Relaxed structures: CaMgAgAuZn

In CaMgAgAuZn, every Zn atom was replaced by Ga or Cd. Each began in the structure of CaMgAgAuZn, and the atoms and the lattice relaxed within its symmetry.

CaMgAgAuZn (C2221), relaxed in PBEsol (our DFT code):
{"group": "C222_1", "cell": {"a": 5.783, "b": 12.424, "c": 5.76}, "sites": [["Ag", "4b", 0, 0.1414, 0.25], ["Au", "4b", 0, 0.3594, 0.25], ["Ca", "4b", 0, 0.2496, 0.75], ["Mg", "4a", 0.2477, 0.5, 0], ["Zn", "4a", 0.2493, 0, 0]]}

CaMgAgAuZn (C2221), relaxed in PBEsol+D3(BJ) (VASP):
{"group": "C222_1", "cell": {"a": 5.638, "b": 12.411, "c": 5.619}, "sites": [["Ag", "4b", 0, 0.1421, 0.25], ["Au", "4b", 0, 0.3581, 0.25], ["Ca", "4b", 0, 0.2496, 0.75], ["Mg", "4a", 0.2478, 0.5, 0], ["Zn", "4a", 0.2485, 0, 0]]}

CaMgAgAuZn (C2221), relaxed in r2SCAN+SOC (our DFT code):
{"group": "C222_1", "cell": {"a": 5.836, "b": 12.399, "c": 5.813}, "sites": [["Ag", "4b", 0, 0.1413, 0.25], ["Au", "4b", 0, 0.3612, 0.25], ["Ca", "4b", 0, 0.2491, 0.75], ["Mg", "4a", 0.2474, 0.5, 0], ["Zn", "4a", 0.2497, 0.5, 0.5]]}

CaMgAgAuZn (C2221), relaxed in MS1 (VASP):
{"group": "C222_1", "cell": {"a": 5.863, "b": 12.344, "c": 5.857}, "sites": [["Ag", "4b", 0, 0.1411, 0.25], ["Au", "4b", 0, 0.3613, 0.25], ["Ca", "4b", 0, 0.2493, 0.75], ["Mg", "4a", 0.2482, 0.5, 0], ["Zn", "4a", 0.2497, 0.5, 0.5]]}

CaMgAgAuZn (C2221), relaxed in WC (SIESTA):
{"group": "C222_1", "cell": {"a": 5.745, "b": 12.464, "c": 5.721}, "sites": [["Ag", "4b", 0, 0.1416, 0.25], ["Au", "4b", 0, 0.3587, 0.25], ["Ca", "4b", 0, 0.25, 0.75], ["Mg", "4a", 0.248, 0.5, 0], ["Zn", "4a", 0.2499, 0.5, 0.5]]}

CaMgAgAuGa (C2221), relaxed in PBEsol (our DFT code):
{"group": "C222_1", "cell": {"a": 5.839, "b": 12.273, "c": 5.844}, "sites": [["Ag", "4b", 0, 0.3589, 0.25], ["Au", "4b", 0, 0.1386, 0.25], ["Ca", "4b", 0, 0.25, 0.75], ["Ga", "4a", 0.2497, 0.5, 0.5], ["Mg", "4a", 0.2498, 0, 0.5]]}

CaMgAgAuGa (C2221), relaxed in r2SCAN+SOC (our DFT code):
{"group": "C222_1", "cell": {"a": 5.885, "b": 12.234, "c": 5.902}, "sites": [["Ag", "4b", 0, 0.3584, 0.25], ["Au", "4b", 0, 0.1361, 0.25], ["Ca", "4b", 0, 0.2503, 0.75], ["Ga", "4a", 0.2489, 0, 0], ["Mg", "4a", 0.2491, 0.5, 0]]}

CaMgAgAuGa (C2221), relaxed in HSE06 (our DFT code):
{"group": "C222_1", "cell": {"a": 5.923, "b": 12.422, "c": 5.94}, "sites": [["Ag", "4b", 0, 0.3578, 0.25], ["Au", "4b", 0, 0.1363, 0.25], ["Ca", "4b", 0, 0.2505, 0.75], ["Ga", "4a", 0.2485, 0, 0], ["Mg", "4a", 0.2487, 0.5, 0]]}

CaMgAgAuGa (C2221), relaxed in WC (SIESTA):
{"group": "C222_1", "cell": {"a": 5.819, "b": 12.397, "c": 5.831}, "sites": [["Ag", "4b", 0, 0.3584, 0.25], ["Au", "4b", 0, 0.1407, 0.25], ["Ca", "4b", 0, 0.2502, 0.75], ["Ga", "4a", 0.2495, 0.5, 0.5], ["Mg", "4a", 0.249, 0, 0.5]]}

CaMgAgAuCd (C2221), relaxed in PBEsol (our DFT code):
{"group": "C222_1", "cell": {"a": 5.907, "b": 12.774, "c": 5.889}, "sites": [["Ag", "4b", 0, 0.1455, 0.25], ["Au", "4b", 0, 0.3547, 0.25], ["Ca", "4b", 0, 0.2492, 0.75], ["Cd", "4a", 0.2426, 0, 0], ["Mg", "4a", 0.2409, 0.5, 0]]}

CaMgAgAuCd (C2221), relaxed in PBEsol+D3(BJ) (VASP):
{"group": "C222_1", "cell": {"a": 5.766, "b": 12.746, "c": 5.751}, "sites": [["Ag", "4b", 0, 0.1463, 0.25], ["Au", "4b", 0, 0.3535, 0.25], ["Ca", "4b", 0, 0.2492, 0.75], ["Cd", "4a", 0.2415, 0, 0], ["Mg", "4a", 0.2405, 0.5, 0]]}

CaMgAgAuCd (C2221), relaxed in r2SCAN+SOC (our DFT code):
{"group": "C222_1", "cell": {"a": 5.972, "b": 12.751, "c": 5.952}, "sites": [["Ag", "4b", 0, 0.1457, 0.25], ["Au", "4b", 0, 0.3563, 0.25], ["Ca", "4b", 0, 0.2485, 0.75], ["Cd", "4a", 0.2411, 0, 0], ["Mg", "4a", 0.2387, 0.5, 0]]}

CaMgAgAuCd (C2221), relaxed in MS1 (VASP):
{"group": "C222_1", "cell": {"a": 5.988, "b": 12.73, "c": 5.97}, "sites": [["Ag", "4b", 0, 0.1456, 0.25], ["Au", "4b", 0, 0.3558, 0.25], ["Ca", "4b", 0, 0.2488, 0.75], ["Cd", "4a", 0.2437, 0, 0], ["Mg", "4a", 0.2413, 0.5, 0]]}

CaMgAgAuCd (C2221), relaxed in HSE06 (our DFT code):
{"group": "C222_1", "cell": {"a": 6.022, "b": 12.927, "c": 6.0}, "sites": [["Ag", "4b", 0, 0.1461, 0.25], ["Au", "4b", 0, 0.3561, 0.25], ["Ca", "4b", 0, 0.249, 0.75], ["Cd", "4a", 0.2418, 0, 0], ["Mg", "4a", 0.2393, 0.5, 0]]}

CaMgAgAuCd (C2221), relaxed in WC (SIESTA):
{"group": "C222_1", "cell": {"a": 5.879, "b": 12.803, "c": 5.864}, "sites": [["Ag", "4b", 0, 0.1453, 0.25], ["Au", "4b", 0, 0.3542, 0.25], ["Ca", "4b", 0, 0.2496, 0.75], ["Cd", "4a", 0.2429, 0, 0], ["Mg", "4a", 0.2407, 0.5, 0]]}

CaMgAgAuCd (C2221), held on the lattice of CaMgAgAuZn, relaxed in r2SCAN (our DFT code):
{"group": "C222_1", "cell": {"a": 5.845, "b": 12.426, "c": 5.823}, "sites": [["Ag", "4b", 0, 0.1447, 0.25], ["Au", "4b", 0, 0.3557, 0.25], ["Ca", "4b", 0, 0.2493, 0.75], ["Cd", "4a", 0.2418, 0, 0], ["Mg", "4a", 0.2413, 0.5, 0]]}

CaMgAgAuCd (C2221), held on the lattice of CaMgAgAuZn, relaxed in PBEsol (our DFT code):
{"group": "C222_1", "cell": {"a": 5.783, "b": 12.424, "c": 5.76}, "sites": [["Ag", "4b", 0, 0.145, 0.25], ["Au", "4b", 0, 0.3547, 0.25], ["Ca", "4b", 0, 0.2495, 0.75], ["Cd", "4a", 0.2432, 0, 0], ["Mg", "4a", 0.2427, 0.5, 0]]}

CaMgAgAuCd (C2221), held on the lattice of CaMgAgAuZn, relaxed in r2SCAN+SOC (our DFT code):
{"group": "C222_1", "cell": {"a": 5.836, "b": 12.399, "c": 5.813}, "sites": [["Ag", "4b", 0, 0.1451, 0.25], ["Au", "4b", 0, 0.3561, 0.25], ["Ca", "4b", 0, 0.2489, 0.75], ["Cd", "4a", 0.2417, 0, 0], ["Mg", "4a", 0.2408, 0.5, 0]]}

CaMgAgAuCd (C2221), held on the lattice of CaMgAgAuZn, relaxed in HSE06 (our DFT code):
{"group": "C222_1", "cell": {"a": 5.898, "b": 12.59, "c": 5.869}, "sites": [["Ag", "4b", 0, 0.1455, 0.25], ["Au", "4b", 0, 0.3559, 0.25], ["Ca", "4b", 0, 0.2494, 0.75], ["Cd", "4a", 0.2423, 0, 0], ["Mg", "4a", 0.2412, 0.5, 0]]}

CaMgAgAuCd (C2221), held on the lattice of CaMgAgAuZn, relaxed in WC (SIESTA):
{"group": "C222_1", "cell": {"a": 5.745, "b": 12.465, "c": 5.721}, "sites": [["Ag", "4b", 0, 0.1451, 0.25], ["Au", "4b", 0, 0.3542, 0.25], ["Ca", "4b", 0, 0.2498, 0.75], ["Cd", "4a", 0.243, 0, 0], ["Mg", "4a", 0.2423, 0.5, 0]]}
